Relaxed structures: V2HfTa2C5

Biaxial strain was applied to V2HfTa2C5 in the (010) plane. Positive strain is tensile. Indices refer to the conventional cell of the ordered crystal (Immm). The atoms and the rest of the lattice relaxed, so that the only stress is the imposed one.

V2HfTa2C5 (Immm), relaxed in r2SCAN (VASP):
{"group": "Immm", "cell": {"a": 3.105, "b": 4.41, "c": 15.442}, "sites": [["C", "2b", 0, 0.5, 0.5], ["C", "4j", 0, 0.5, 0.1066], ["C", "4j", 0, 0.5, 0.295], ["Hf", "2c", 0, 0, 0.5], ["Ta", "4i", 0, 0, 0.1071], ["V", "4i", 0, 0, 0.2963]]}

V2HfTa2C5 (Immm), -1.6% biaxial strain in the (010) plane, relaxed in r2SCAN (VASP):
{"group": "Immm", "cell": {"a": 3.056, "b": 4.437, "c": 15.195}, "sites": [["C", "2b", 0, 0.5, 0.5], ["C", "4j", 0, 0.5, 0.107], ["C", "4j", 0, 0.5, 0.2945], ["Hf", "2c", 0, 0, 0.5], ["Ta", "4i", 0, 0, 0.1066], ["V", "4i", 0, 0, 0.2968]]}

V2HfTa2C5 (Immm), -1.6% biaxial strain in the (010) plane, relaxed in PBEsol (GPAW):
{"group": "Immm", "cell": {"a": 3.04, "b": 4.413, "c": 15.121}, "sites": [["C", "2b", 0, 0.5, 0.5], ["C", "4j", 0, 0.5, 0.1076], ["C", "4j", 0, 0.5, 0.2942], ["Hf", "2c", 0, 0, 0.5], ["Ta", "4i", 0, 0, 0.1064], ["V", "4i", 0, 0, 0.2971]]}

V2HfTa2C5 (Immm), -0.8% biaxial strain in the (010) plane, relaxed in r2SCAN (VASP):
{"group": "Immm", "cell": {"a": 3.081, "b": 4.424, "c": 15.319}, "sites": [["C", "2b", 0, 0.5, 0.5], ["C", "4j", 0, 0.5, 0.1068], ["C", "4j", 0, 0.5, 0.2947], ["Hf", "2c", 0, 0, 0.5], ["Ta", "4i", 0, 0, 0.1069], ["V", "4i", 0, 0, 0.2966]]}

V2HfTa2C5 (Immm), -0.8% biaxial strain in the (010) plane, relaxed in PBEsol (GPAW):
{"group": "Immm", "cell": {"a": 3.064, "b": 4.401, "c": 15.244}, "sites": [["C", "2b", 0, 0.5, 0.5], ["C", "4j", 0, 0.5, 0.1074], ["C", "4j", 0, 0.5, 0.2945], ["Hf", "2c", 0, 0, 0.5], ["Ta", "4i", 0, 0, 0.1066], ["V", "4i", 0, 0, 0.2969]]}

V2HfTa2C5 (Immm), +0.8% biaxial strain in the (010) plane, relaxed in r2SCAN (VASP):
{"group": "Immm", "cell": {"a": 3.13, "b": 4.395, "c": 15.566}, "sites": [["C", "2b", 0, 0.5, 0.5], ["C", "4j", 0, 0.5, 0.1064], ["C", "4j", 0, 0.5, 0.2953], ["Hf", "2c", 0, 0, 0.5], ["Ta", "4i", 0, 0, 0.1075], ["V", "4i", 0, 0, 0.2959]]}

V2HfTa2C5 (Immm), +0.8% biaxial strain in the (010) plane, relaxed in PBEsol (GPAW):
{"group": "Immm", "cell": {"a": 3.114, "b": 4.377, "c": 15.49}, "sites": [["C", "2b", 0, 0.5, 0.5], ["C", "4j", 0, 0.5, 0.1071], ["C", "4j", 0, 0.5, 0.2949], ["Hf", "2c", 0, 0, 0.5], ["Ta", "4i", 0, 0, 0.107], ["V", "4i", 0, 0, 0.2964]]}

V2HfTa2C5 (Immm), +1.6% biaxial strain in the (010) plane, relaxed in r2SCAN (VASP):
{"group": "Immm", "cell": {"a": 3.155, "b": 4.381, "c": 15.689}, "sites": [["C", "2b", 0, 0.5, 0.5], ["C", "4j", 0, 0.5, 0.1061], ["C", "4j", 0, 0.5, 0.2955], ["Hf", "2c", 0, 0, 0.5], ["Ta", "4i", 0, 0, 0.1079], ["V", "4i", 0, 0, 0.2955]]}

V2HfTa2C5 (Immm), +1.6% biaxial strain in the (010) plane, relaxed in PBEsol (GPAW):
{"group": "Immm", "cell": {"a": 3.138, "b": 4.365, "c": 15.613}, "sites": [["C", "2b", 0, 0.5, 0.5], ["C", "4j", 0, 0.5, 0.1068], ["C", "4j", 0, 0.5, 0.2951], ["Hf", "2c", 0, 0, 0.5], ["Ta", "4i", 0, 0, 0.1073], ["V", "4i", 0, 0, 0.2961]]}

V2HfTa2C5 (Immm), +1.6% biaxial strain in the (010) plane, other dimensions held, relaxed in r2SCAN (VASP):
{"group": "Immm", "cell": {"a": 3.155, "b": 4.41, "c": 15.689}, "sites": [["C", "2b", 0, 0.5, 0.5], ["C", "4j", 0, 0.5, 0.1062], ["C", "4j", 0, 0.5, 0.2956], ["Hf", "2c", 0, 0, 0.5], ["Ta", "4i", 0, 0, 0.1077], ["V", "4i", 0, 0, 0.2956]]}

V2HfTa2C5 (Immm), +1.6% biaxial strain in the (010) plane, other dimensions held, relaxed in PBEsol (GPAW):
{"group": "Immm", "cell": {"a": 3.138, "b": 4.389, "c": 15.613}, "sites": [["C", "2b", 0, 0.5, 0.5], ["C", "4j", 0, 0.5, 0.1069], ["C", "4j", 0, 0.5, 0.2952], ["Hf", "2c", 0, 0, 0.5], ["Ta", "4i", 0, 0, 0.1073], ["V", "4i", 0, 0, 0.2962]]}
